Computed properties of PtAg2Cu3 (P2/m)

PtAg2Cu3 was built from NiAg2Cu3 (P2/m; itself made from Cu by substitution) by replacing Ni by Pt.

How was it computed?
Our DFT code relaxed the cell in r2SCAN, with our DFT code's soft PAW datasets, plane waves to 500 eV, Gaussian smearing of 0.1 eV. A copy was also relaxed with the hybrid HSE06 (our DFT code), PBEsol (our DFT code) and the machine-learned potential SevenNet-l3i5.

Computing times, on virtual CPUs of a shared AMD EPYC server
Method | k-points | One run
r2SCAN (our DFT code) | 9×14×6 | 1.8 min on 1 CPU
r2SCAN (VASP) | 9×14×6 | not given
PBEsol (our DFT code) | 9×14×6 | 49 s on 1 CPU
r2SCAN+rVV10 (our DFT code) | 9×14×6 | 56 s on 1 CPU
HISS (our DFT code) | 7×11×5 | 46 s on 6 CPUs
HSE06 (our DFT code) | 7×11×5 | 43 s on 6 CPUs
SevenNet-l3i5 | n/a | under 1 s on 1 CPU
One run is the wall time to compute the 6-atom cell from scratch, at fixed geometry with those k-points, plus any analysis of its bands, orbitals and charges, which differs between methods.

HSE06 tends to make a metal's bands too wide and its moments too large, so a GGA is often nearer to measurement. The density of states is a broadened average over interpolated bands, and can be 20% or more from the value at the Fermi level itself.

What does the calculation predict?
Property | r2SCAN | HSE06 | PBEsol | SevenNet-l3i5
Formation energy (eV/atom) | 0.008 | −0.030 | 0.013 | 0.010
Volume per atom (Å³) | 14.03 | 14.38 | 13.73 | 14.52
Bulk modulus (GPa) | n/a | n/a | 165 | 145
Density of states at E_F (states/eV per atom) | 0.30 | 0.23 | 0.32 | n/a
Shear modulus (GPa) | n/a | n/a | 52 | 41
Debye temperature from elasticity (K) | n/a | n/a | 289 | 260
Highest phonon at Γ (cm⁻¹) | 226 | n/a | 235 | 224

It has no band gap in r2SCAN. It has none in HISS or HSE06 either. TM in the program VASP has no result, as its relaxation didn't settle in 14 steps.

What is known of its stability?
At 0 K, r2SCAN finds no imaginary vibration at the zone centre.

Where are the atoms?
Monoclinic, P2/m (No. 10), with a = 4.475 Å, b = 2.810 Å, c = 6.760 Å, β = 98.2°
Pt 1a (0, 0, 0)
Cu 2m (0.698, 0, 0.300), 1e (1/2, 1/2, 0)
Ag 2n (0.216, 1/2, 0.358)